Relaxed structures: NaOH

The crystal structure of NaOH was changed from P21/m to Pbcm, R3m or Cmcm. The composition was held, and the atoms and the lattice relaxed within each structure's symmetry.

NaOH (P21/m), relaxed in r2SCAN+D4 (VASP):
{"group": "P2_1/m", "cell": {"a": 3.369, "b": 3.351, "c": 5.656, "beta": 107.1}, "sites": [["H", "2e", 0.0348, 0.75, 0.5817], ["Na", "2e", 0.3368, 0.75, 0.181], ["O", "2e", 0.1362, 0.75, 0.76]]}

NaOH (Pbcm), relaxed in PBEsol (Quantum ESPRESSO):
{"group": "Pbcm", "cell": {"a": 3.092, "b": 6.001, "c": 6.211}, "sites": [["H", "4d", 0.4384, 0.0161, 0.25], ["Na", "4c", 0.1618, 0.75, 0], ["O", "4d", 0.287, 0.0682, 0.75]]}

NaOH (Pbcm), relaxed in r2SCAN+D4 (VASP):
{"group": "Pbcm", "cell": {"a": 3.079, "b": 5.952, "c": 6.085}, "sites": [["H", "4d", 0.4435, 0.015, 0.25], ["Na", "4c", 0.1667, 0.75, 0], ["O", "4d", 0.2877, 0.0698, 0.75]]}

NaOH (Pbcm), relaxed in PBEsol+D3 (SIESTA):
{"group": "Pbcm", "cell": {"a": 2.948, "b": 5.997, "c": 6.129}, "sites": [["H", "4d", 0.4108, 0.0124, 0.25], ["Na", "4c", 0.1682, 0.75, 0], ["O", "4d", 0.286, 0.0591, 0.75]]}

NaOH (R3m), unstable to distortion according to a learned potential, relaxed in PBEsol (Quantum ESPRESSO):
{"group": "R3m", "cell": {"a": 3.76, "c": 7.407}, "sites": [["H", "3a", 0, 0, 0.6143], ["Na", "3a", 0, 0, 0.0173], ["O", "3a", 0, 0, 0.4816]]}

NaOH (R3m), unstable to distortion according to a learned potential, relaxed in r2SCAN+D4 (VASP):
{"group": "R3m", "cell": {"a": 3.681, "c": 7.374}, "sites": [["H", "3a", 0, 0, 0.6172], ["Na", "3a", 0, 0, 0.0098], ["O", "3a", 0, 0, 0.4863]]}

NaOH (R3m), unstable to distortion according to a learned potential, relaxed in PBEsol+D3 (SIESTA):
{"group": "R3m", "cell": {"a": 3.72, "c": 7.154}, "sites": [["H", "3a", 0, 0, 0.6194], ["Na", "3a", 0, 0, 0.0121], ["O", "3a", 0, 0, 0.4817]]}

NaOH (Cmcm), unstable to distortion according to a learned potential, relaxed in PBEsol (Quantum ESPRESSO):
{"group": "Cmcm", "cell": {"a": 3.416, "b": 10.894, "c": 3.379}, "sites": [["H", "4c", 0, 0.0384, 0.75], ["Na", "4c", 0, 0.3412, 0.75], ["O", "4c", 0, 0.1287, 0.75]]}

NaOH (Cmcm), unstable to distortion according to a learned potential, relaxed in AM05 (VASP):
{"group": "Cmcm", "cell": {"a": 3.43, "b": 11.187, "c": 3.402}, "sites": [["H", "4c", 0, 0.0441, 0.75], ["Na", "4c", 0, 0.3388, 0.75], ["O", "4c", 0, 0.1314, 0.75]]}

NaOH (Cmcm), unstable to distortion according to a learned potential, relaxed in r2SCAN+D4 (VASP):
{"group": "Cmcm", "cell": {"a": 3.369, "b": 10.821, "c": 3.354}, "sites": [["H", "4c", 0, 0.0409, 0.75], ["Na", "4c", 0, 0.3405, 0.75], ["O", "4c", 0, 0.1302, 0.75]]}

NaOH (Cmcm), unstable to distortion according to a learned potential, relaxed in PBEsol+D3 (SIESTA):
{"group": "Cmcm", "cell": {"a": 3.382, "b": 10.407, "c": 3.338}, "sites": [["H", "4c", 0, 0.0297, 0.75], ["Na", "4c", 0, 0.345, 0.75], ["O", "4c", 0, 0.1244, 0.75]]}
